Crystal record: NbVC (Pnma)

The starting structure is that of Nb2C (Pnma), with half of the Nb replaced by V in one ordered arrangement.

Method
The geometry is from r2SCAN (VASP, 520 eV cutoff) under symmetry constraints. Single-point runs followed with vdW-DF3-opt2 (Quantum ESPRESSO). Values from PBEsol (GPAW) and the machine-learned potential SevenNet-l3i5 follow a separate relaxation.

Computing times, on virtual CPUs of a shared Intel Xeon server
Method | k-points | One run
r2SCAN (VASP) | 3×11×7 | not given
r2SCAN (GPAW) | 3×11×7 | 3 min on 8 CPUs
PBEsol (GPAW) | 3×11×7 | 2.1 min on 6 CPUs
vdW-DF3-opt2 (Quantum ESPRESSO) | 3×11×7 | not given
r2SCAN (VASP, second run) | 3×11×7 | not given
SevenNet-l3i5 | n/a | under 1 s on 1 CPU
One run is the wall time to compute the 12-atom cell from scratch, at fixed geometry with those k-points, plus any analysis of its bands, orbitals and charges, which differs between methods.

The formation energy's elemental references include diamond-cubic C. vdW-DF3-opt2 is a nonlocal van der Waals functional of the third generation, whose exchange and kernel were fitted together to molecular dimers. The density of states is a broadened average over interpolated bands, and can be 20% or more from the value at the Fermi level itself.

Structure
The crystal is orthorhombic, Pnma (No. 62), with a = 10.592 Å, b = 2.978 Å, c = 4.761 Å. Its sites are C 4c (0.1175, 3/4, 0.496); V 4c (0.0460, 1/4, 0.738); Nb 4c (0.1991, 1/4, 0.221).

Stability
At 0 K, SevenNet-l3i5 finds no imaginary vibration in a supercell of 48 atoms.

Properties
Property | Method and value
Formation energy (eV/atom) | r2SCAN gives −0.553, PBEsol gives −0.484, SevenNet-l3i5 gives −0.421
Volume per atom (Å³) | r2SCAN gives 12.52, PBEsol gives 12.27, SevenNet-l3i5 gives 12.65
Bulk modulus (GPa) | SevenNet-l3i5 gives 192
Density of states within 0.4 eV of E_F (states/eV per atom) | r2SCAN gives 0.47, PBEsol gives 0.60, vdW-DF3-opt2 gives 0.61

It has no band gap in r2SCAN, and the states at the Fermi level are mainly V d and Nb d.